Relaxed structures: BaThP2O8

One point defect at a time was put into BaThP2O8: O vacancy (site 3 of 4); P vacancy; Th-on-Ba antisite. The perfect cell has 48 atoms. Its lattice was held, and the atoms relaxed.

BaThP2O8 (C2/c), relaxed in HSE06:
{"group": "C2/c", "cell": {"a": 12.755, "b": 5.448, "c": 9.627, "beta": 101.33}, "sites": [["Ba", "4d", 0.25, 0.25, 0.5], ["O", "8f", 0.0276, 0.1878, 0.4089], ["O", "8f", 0.1093, 0.4813, 0.6769], ["O", "8f", 0.1243, 0.2781, 0.9631], ["O", "8f", 0.1528, 0.061, 0.1999], ["P", "8f", 0.0902, 0.2653, 0.1075], ["Th", "4e", 0, 0.1757, 0.75]]}

BaThP2O8 (C2/c), relaxed in PBEsol:
{"group": "C2/c", "cell": {"a": 12.608, "b": 5.432, "c": 9.542, "beta": 101.12}, "sites": [["Ba", "4d", 0.25, 0.25, 0.5], ["O", "8f", 0.0287, 0.189, 0.4108], ["O", "8f", 0.1113, 0.4788, 0.6774], ["O", "8f", 0.1275, 0.2785, 0.9607], ["O", "8f", 0.1547, 0.0589, 0.2008], ["P", "8f", 0.0916, 0.2656, 0.1069], ["Th", "4e", 0, 0.1755, 0.75]]}

BaThP2O8 (C2/c), relaxed in r2SCAN+D3(BJ)-ATM:
{"group": "C2/c", "cell": {"a": 12.728, "b": 5.44, "c": 9.496, "beta": 101.84}, "sites": [["Ba", "4d", 0.25, 0.25, 0.5], ["O", "8f", 0.0265, 0.1914, 0.4124], ["O", "8f", 0.1122, 0.4817, 0.6811], ["O", "8f", 0.1286, 0.2774, 0.9642], ["O", "8f", 0.1543, 0.0596, 0.2044], ["P", "8f", 0.0927, 0.2654, 0.1093], ["Th", "4e", 0, 0.1777, 0.75]]}

A neutral O vacancy (site 3 of 4) in BaThP2O8 (C2/c), 48-atom cell, relaxed in HSE06:
47
Lattice="-6.3773 2.7241 -0.0127 6.3773 8.1722 0.0127 -4.4668 -2.7241 -9.448" pbc="T T T"
Ba -7.641 4.035 -9.382
Ba -7.621 -1.247 -9.341
O -6.121 1.211 -9.101
O 0.198 3.946 -9.109
P -3.553 4.163 -8.653
O -4.983 -1.712 -8.577
O -5.081 3.75 -8.547
P -3.515 -1.29 -8.416
O -3.432 5.54 -7.887
O -3.397 0.088 -7.762
O -2.922 3.051 -7.694
O -9.263 0.318 -7.561
Th -4.895 1.814 -7.105
Th 1.453 4.439 -7.106
O -6.984 3.042 -6.582
O -0.599 5.774 -6.614
O -6.441 0.089 -6.427
O -0.109 2.817 -6.378
P 0.044 6.886 -5.754
P -6.363 4.165 -5.724
O -4.888 3.755 -5.561
O 1.505 6.445 -5.587
O -3.78 6.648 -5.064
O -3.771 1.184 -5.042
Ba -8.602 1.372 -4.751
Ba -2.232 4.111 -4.776
O -0.67 6.962 -4.384
O -0.696 1.519 -4.35
O -5.948 1.695 -3.846
O 0.416 4.435 -3.843
P -4.479 1.27 -3.68
P 1.889 4.012 -3.687
O -4.377 5.364 -3.031
O 1.989 8.066 -2.984
O -3.855 2.387 -2.815
O 2.501 5.141 -2.825
Th -5.896 3.673 -2.361
Th 0.442 6.407 -2.375
O -1.572 5.111 -1.897
O 4.8 7.838 -1.897
O -1.026 2.627 -1.651
O -1.062 8.066 -1.67
P -0.939 4.012 -1.013
P -0.971 9.455 -1.022
O 0.526 4.465 -0.849
O 0.499 9.871 -0.839
O -4.707 4.223 -0.34

A neutral Th-on-Ba antisite in BaThP2O8 (C2/c), 48-atom cell, spin-polarized, relaxed in HSE06:
{"group": "P-1", "cell": {"a": 6.935, "b": 10.366, "c": 10.8, "alpha": 62.98, "beta": 73.57, "gamma": 75.16}, "sites": [["Ba", "1c", 0, 0.5, 0], ["Ba", "1d", 0.5, 0, 0], ["Ba", "1h", 0.5, 0.5, 0.5], ["O", "2i", 0.0606, 0.2209, 0.9556], ["O", "2i", 0.0677, 0.4497, 0.6932], ["O", "2i", 0.0791, 0.293, 0.3152], ["O", "2i", 0.0935, 0.0204, 0.1979], ["O", "2i", 0.106, 0.6626, 0.4649], ["O", "2i", 0.1854, 0.9642, 0.9064], ["O", "2i", 0.1893, 0.764, 0.8327], ["O", "2i", 0.2474, 0.3977, 0.409], ["O", "2i", 0.2694, 0.0869, 0.5849], ["O", "2i", 0.3195, 0.7282, 0.1755], ["O", "2i", 0.3206, 0.5317, 0.0953], ["O", "2i", 0.3934, 0.8131, 0.5411], ["O", "2i", 0.3987, 0.0426, 0.3262], ["O", "2i", 0.4014, 0.4938, 0.7969], ["O", "2i", 0.4083, 0.1961, 0.6925], ["O", "2i", 0.431, 0.2838, 0.0358], ["P", "2i", 0.0346, 0.3974, 0.3908], ["P", "2i", 0.0557, 0.869, 0.8985], ["P", "2i", 0.4501, 0.6231, 0.1098], ["P", "2i", 0.4724, 0.1061, 0.6031], ["Th", "1b", 0, 0, 0.5], ["Th", "2i", 0.0328, 0.2067, 0.7427], ["Th", "2i", 0.4606, 0.2871, 0.2496]]}

A neutral Th-on-Ba antisite in BaThP2O8 (C2/c), 48-atom cell, spin-polarized, relaxed in PBEsol:
{"group": "P-1", "cell": {"a": 6.864, "b": 10.302, "c": 10.722, "alpha": 62.93, "beta": 73.62, "gamma": 75.58}, "sites": [["Ba", "1c", 0, 0.5, 0], ["Ba", "1d", 0.5, 0, 0], ["Ba", "1h", 0.5, 0.5, 0.5], ["O", "2i", 0.0719, 0.2836, 0.3225], ["O", "2i", 0.0743, 0.4534, 0.6931], ["O", "2i", 0.0756, 0.2163, 0.9599], ["O", "2i", 0.0798, 0.02, 0.2153], ["O", "2i", 0.1223, 0.6666, 0.4583], ["O", "2i", 0.1865, 0.9643, 0.9061], ["O", "2i", 0.1946, 0.7558, 0.8372], ["O", "2i", 0.2391, 0.3926, 0.4192], ["O", "2i", 0.2823, 0.0856, 0.5797], ["O", "2i", 0.3116, 0.7324, 0.1726], ["O", "2i", 0.3137, 0.5277, 0.0987], ["O", "2i", 0.3757, 0.8097, 0.5441], ["O", "2i", 0.382, 0.0416, 0.3267], ["O", "2i", 0.406, 0.4931, 0.7927], ["O", "2i", 0.4182, 0.1974, 0.6928], ["O", "2i", 0.4315, 0.2832, 0.0378], ["P", "2i", 0.0249, 0.3921, 0.3966], ["P", "2i", 0.0565, 0.8684, 0.8944], ["P", "2i", 0.4455, 0.6234, 0.1101], ["P", "2i", 0.4852, 0.1073, 0.6013], ["Th", "1b", 0, 0, 0.5], ["Th", "2i", 0.042, 0.2084, 0.7411], ["Th", "2i", 0.456, 0.2847, 0.2543]]}

A neutral Th-on-Ba antisite in BaThP2O8 (C2/c), 48-atom cell, spin-polarized, relaxed in r2SCAN:
{"group": "P-1", "cell": {"a": 6.942, "b": 10.377, "c": 10.696, "alpha": 62.87, "beta": 73.67, "gamma": 75.15}, "sites": [["Ba", "1c", 0, 0.5, 0], ["Ba", "1d", 0.5, 0, 0], ["Ba", "1h", 0.5, 0.5, 0.5], ["O", "2i", 0.0685, 0.4508, 0.6963], ["O", "2i", 0.0695, 0.2179, 0.9597], ["O", "2i", 0.0758, 0.2906, 0.3152], ["O", "2i", 0.0828, 0.0206, 0.2107], ["O", "2i", 0.1181, 0.6637, 0.4645], ["O", "2i", 0.1843, 0.9619, 0.908], ["O", "2i", 0.1935, 0.7602, 0.8336], ["O", "2i", 0.2378, 0.3922, 0.4184], ["O", "2i", 0.2859, 0.0844, 0.5805], ["O", "2i", 0.315, 0.7282, 0.1767], ["O", "2i", 0.3192, 0.5299, 0.0972], ["O", "2i", 0.3806, 0.8112, 0.5396], ["O", "2i", 0.3868, 0.0426, 0.3229], ["O", "2i", 0.4059, 0.4947, 0.7911], ["O", "2i", 0.4144, 0.194, 0.6965], ["O", "2i", 0.4317, 0.2849, 0.0347], ["P", "2i", 0.0279, 0.3951, 0.3921], ["P", "2i", 0.0565, 0.8683, 0.8953], ["P", "2i", 0.4475, 0.6222, 0.1121], ["P", "2i", 0.4831, 0.1057, 0.6046], ["Th", "1b", 0, 0, 0.5], ["Th", "2i", 0.0381, 0.2079, 0.7402], ["Th", "2i", 0.4583, 0.2844, 0.2533]]}

A neutral Th-on-Ba antisite in BaThP2O8 (C2/c), 48-atom cell, spin-polarized, relaxed in r2SCAN+D3(BJ)-ATM:
{"group": "P-1", "cell": {"a": 6.921, "b": 10.348, "c": 10.642, "alpha": 62.83, "beta": 73.68, "gamma": 75.19}, "sites": [["Ba", "1c", 0, 0.5, 0], ["Ba", "1d", 0.5, 0, 0], ["Ba", "1h", 0.5, 0.5, 0.5], ["O", "2i", 0.0689, 0.4509, 0.6972], ["O", "2i", 0.072, 0.2172, 0.9599], ["O", "2i", 0.0747, 0.2899, 0.3148], ["O", "2i", 0.0804, 0.0205, 0.2133], ["O", "2i", 0.1231, 0.6642, 0.4643], ["O", "2i", 0.1848, 0.9615, 0.9081], ["O", "2i", 0.1941, 0.7588, 0.8344], ["O", "2i", 0.2347, 0.3899, 0.4219], ["O", "2i", 0.2913, 0.083, 0.5793], ["O", "2i", 0.3137, 0.7284, 0.1772], ["O", "2i", 0.3186, 0.5291, 0.0981], ["O", "2i", 0.3762, 0.8105, 0.5397], ["O", "2i", 0.3823, 0.0426, 0.3217], ["O", "2i", 0.4068, 0.4953, 0.7893], ["O", "2i", 0.4165, 0.194, 0.6972], ["O", "2i", 0.4314, 0.2851, 0.0345], ["P", "2i", 0.0254, 0.3943, 0.3925], ["P", "2i", 0.0567, 0.868, 0.8951], ["P", "2i", 0.447, 0.622, 0.1129], ["P", "2i", 0.4871, 0.1056, 0.6049], ["Th", "1b", 0, 0, 0.5], ["Th", "2i", 0.04, 0.2081, 0.7385], ["Th", "2i", 0.4576, 0.2834, 0.2545]]}
